Relaxed structures: Mg4CdO5

Hydrostatic pressure was applied to Mg4CdO5. The atoms and the lattice relaxed at each pressure.

Mg4CdO5 (Immm), at 2 GPa, relaxed in PBEsol (VASP):
{"group": "Immm", "cell": {"a": 3.027, "b": 4.341, "c": 15.325}, "sites": [["Cd", "2a", 0, 0, 0], ["Mg", "4i", 0, 0, 0.2039], ["Mg", "4i", 0, 0, 0.3955], ["O", "2d", 0, 0.5, 0], ["O", "4j", 0, 0.5, 0.1992], ["O", "4j", 0, 0.5, 0.3864]]}

Mg4CdO5 (Immm), at 4 GPa, relaxed in PBEsol (VASP):
{"group": "Immm", "cell": {"a": 3.015, "b": 4.324, "c": 15.266}, "sites": [["Cd", "2a", 0, 0, 0], ["Mg", "4i", 0, 0, 0.2041], ["Mg", "4i", 0, 0, 0.3956], ["O", "2d", 0, 0.5, 0], ["O", "4j", 0, 0.5, 0.1992], ["O", "4j", 0, 0.5, 0.3863]]}

Mg4CdO5 (Immm), at 8 GPa, relaxed in PBEsol (VASP):
{"group": "Immm", "cell": {"a": 2.992, "b": 4.292, "c": 15.157}, "sites": [["Cd", "2a", 0, 0, 0], ["Mg", "4i", 0, 0, 0.2043], ["Mg", "4i", 0, 0, 0.3957], ["O", "2d", 0, 0.5, 0], ["O", "4j", 0, 0.5, 0.1991], ["O", "4j", 0, 0.5, 0.3861]]}
